Relaxed structures: HgCd2S2Se

In HgCd2S2Se, one Cd atom in 8 (next to 4 S) was replaced by Al, Mn or Cu. All runs used one cell of 24 atoms, in which the atoms and the lattice relaxed.

HgCd2S2Se (P3m1), relaxed in LDA (CP2K):
{"group": "P3m1", "cell": {"a": 4.168, "c": 10.215}, "sites": [["Cd", "1a", 0, 0, 0.9998], ["Cd", "1c", "2/3", "1/3", 0.3234], ["Hg", "1b", "1/3", "2/3", 0.6774], ["S", "1a", 0, 0, 0.2466], ["S", "1b", "1/3", "2/3", 0.9233], ["Se", "1c", "2/3", "1/3", 0.5795]]}

Al substituting for Cd (next to 4 S) in HgCd2S2Se (P3m1), 1 in 8, relaxed in PBE (Quantum ESPRESSO):
{"group": "P3m1", "cell": {"a": 8.529, "c": 10.451}, "sites": [["Al", "1a", 0, 0, 0.9981], ["Cd", "1b", "1/3", "2/3", 0.6642], ["Cd", "3d", 0.3342, 0.1671, 0.6826], ["Cd", "3d", 0.5038, 0.0076, 0.9976], ["Hg", "1c", "2/3", "1/3", 0.3364], ["Hg", "3d", 0.1631, 0.3261, 0.3201], ["S", "1a", 0, 0, 0.7771], ["S", "1c", "2/3", "1/3", 0.0842], ["S", "3d", 0.0043, 0.5022, 0.7529], ["S", "3d", 0.1514, 0.3028, 0.0654], ["Se", "1b", "1/3", "2/3", 0.4052], ["Se", "3d", 0.3295, 0.1647, 0.4263]]}

Al substituting for Cd (next to 4 S) in HgCd2S2Se (P3m1), 1 in 8, relaxed in LDA (CP2K):
{"group": "P3m1", "cell": {"a": 8.321, "c": 10.174}, "sites": [["Al", "1a", 0, 0, 0.9993], ["Cd", "1b", "1/3", "2/3", 0.6622], ["Cd", "3d", 0.3339, 0.1669, 0.6822], ["Cd", "3d", 0.5027, 0.0053, 0.9993], ["Hg", "1c", "2/3", "1/3", 0.335], ["Hg", "3d", 0.1628, 0.3257, 0.3193], ["S", "1a", 0, 0, 0.7759], ["S", "1c", "2/3", "1/3", 0.0847], ["S", "3d", 0.0048, 0.5024, 0.7527], ["S", "3d", 0.1527, 0.3054, 0.0671], ["Se", "1b", "1/3", "2/3", 0.4039], ["Se", "3d", 0.3297, 0.1649, 0.4259]]}

Mn substituting for Cd (next to 4 S) in HgCd2S2Se (P3m1), 1 in 8, spin-polarized, relaxed in PBE (Quantum ESPRESSO):
{"group": "P3m1", "cell": {"a": 8.502, "c": 10.423}, "sites": [["Cd", "1b", "1/3", "2/3", 0.6731], ["Cd", "3d", 0.3301, 0.1651, 0.6807], ["Cd", "3d", 0.5002, 0.0004, 0.0006], ["Hg", "1c", "2/3", "1/3", 0.3293], ["Hg", "3d", 0.1656, 0.3312, 0.317], ["Mn", "1a", 0, 0, 0.0008], ["S", "1a", 0, 0, 0.7685], ["S", "1c", "2/3", "1/3", 0.0797], ["S", "3d", 0.0012, 0.5006, 0.7535], ["S", "3d", 0.1595, 0.3189, 0.0696], ["Se", "1b", "1/3", "2/3", 0.4147], ["Se", "3d", 0.3301, 0.165, 0.4232]]}

Mn substituting for Cd (next to 4 S) in HgCd2S2Se (P3m1), 1 in 8, spin-polarized, relaxed in LDA (CP2K):
{"group": "P3m1", "cell": {"a": 8.29, "c": 10.144}, "sites": [["Cd", "1b", "1/3", "2/3", 0.6712], ["Cd", "3d", 0.0002, 0.5001, 0.0013], ["Cd", "3d", 0.3291, 0.1646, 0.6805], ["Hg", "1c", "2/3", "1/3", 0.3299], ["Hg", "3d", 0.1653, 0.3306, 0.3164], ["Mn", "1a", 0, 0, 0.0025], ["S", "1a", 0, 0, 0.7708], ["S", "1c", "2/3", "1/3", 0.081], ["S", "3d", 0.0013, 0.5007, 0.7532], ["S", "3d", 0.1585, 0.3171, 0.0694], ["Se", "1b", "1/3", "2/3", 0.4131], ["Se", "3d", 0.3297, 0.1648, 0.4231]]}

Cu substituting for Cd (next to 4 S) in HgCd2S2Se (P3m1), 1 in 8, spin-polarized, relaxed in PBE (Quantum ESPRESSO):
{"group": "P3m1", "cell": {"a": 8.438, "c": 10.391}, "sites": [["Cd", "1b", "1/3", "2/3", 0.6728], ["Cd", "3d", 0.0031, 0.5016, 0.0032], ["Cd", "3d", 0.3266, 0.1633, 0.6844], ["Cu", "1a", 0, 0, 0.9988], ["Hg", "1c", "2/3", "1/3", 0.3303], ["Hg", "3d", 0.165, 0.33, 0.3095], ["S", "1a", 0, 0, 0.7755], ["S", "1c", "2/3", "1/3", 0.0816], ["S", "3d", 0.0012, 0.5006, 0.7545], ["S", "3d", 0.1551, 0.3102, 0.0664], ["Se", "1b", "1/3", "2/3", 0.4127], ["Se", "3d", 0.3275, 0.1638, 0.4246]]}
